Al6As4BiSb (C222)

Al6As4BiSb was derived from Al3As2Bi (I-4m2; itself made from AlAs by substitution) by replacing 50% of the Bi by Sb in an ordered pattern.

How was it computed?
Our DFT code relaxed the cell in PBEsol, with our DFT code's soft PAW datasets, plane waves to 420 eV, Gaussian smearing of 0.02 eV. That geometry also served for the hybrid HSEsol (VASP). A copy was also relaxed with the machine-learned potential PET-OMat-S.

Computing times, on virtual CPUs of a shared Intel Xeon (Granite Rapids) server
Method | k-points | One run
PBEsol (our DFT code) | 5×5×5 | 3 min on 1 CPU
LAK (VASP) | 5×5×5 | not given
HSEsol (VASP) | 3×3×3 | not given
PET-OMat-S | n/a | under 1 s on 1 CPU
One run is the wall time to compute the 12-atom cell from scratch, at fixed geometry with those k-points, plus any analysis of its bands, orbitals and charges, which differs between methods.

The HSEsol k-mesh misses a band edge, which was reached by a step of 0.09 eV along the PBEsol bands. Spin-orbit coupling is left out of the properties listed below, though the crystal holds Bi.

Where are the atoms?
{"space_group": "C222 (No. 21)", "abc_angstrom": [5.863, 17.589, 5.864], "angles": [90, 90, 90], "sites": [["Al", "8l", 0.2534, 0.5937, 0.2458], ["Al", "4k", 0.25, 0.25, 0.2522], ["As", "4g", 0, 0.3275, 0], ["As", "4h", 0, 0.1716, 0.5], ["Sb", "2a", 0, 0, 0], ["Bi", "2c", 0, 0.5, 0.5]]}

What is known of its stability?
At 0 K, PBEsol finds no imaginary vibration at the zone centre.

What does the calculation predict?
Property | PBEsol | HSEsol | PET-OMat-S
Band gap (eV) | 0.85 | 1.48 | n/a
Formation energy (eV/atom) | −0.257 | n/a | −0.289
Volume per atom (Å³) | 25.20 | n/a | 26.09
Bulk modulus (GPa) | 63 | n/a | 57

In PBEsol the gap is direct in this ordered cell; the valence edge is mainly As p, Bi p and Sb p; the conduction edge is mainly Al s and As s.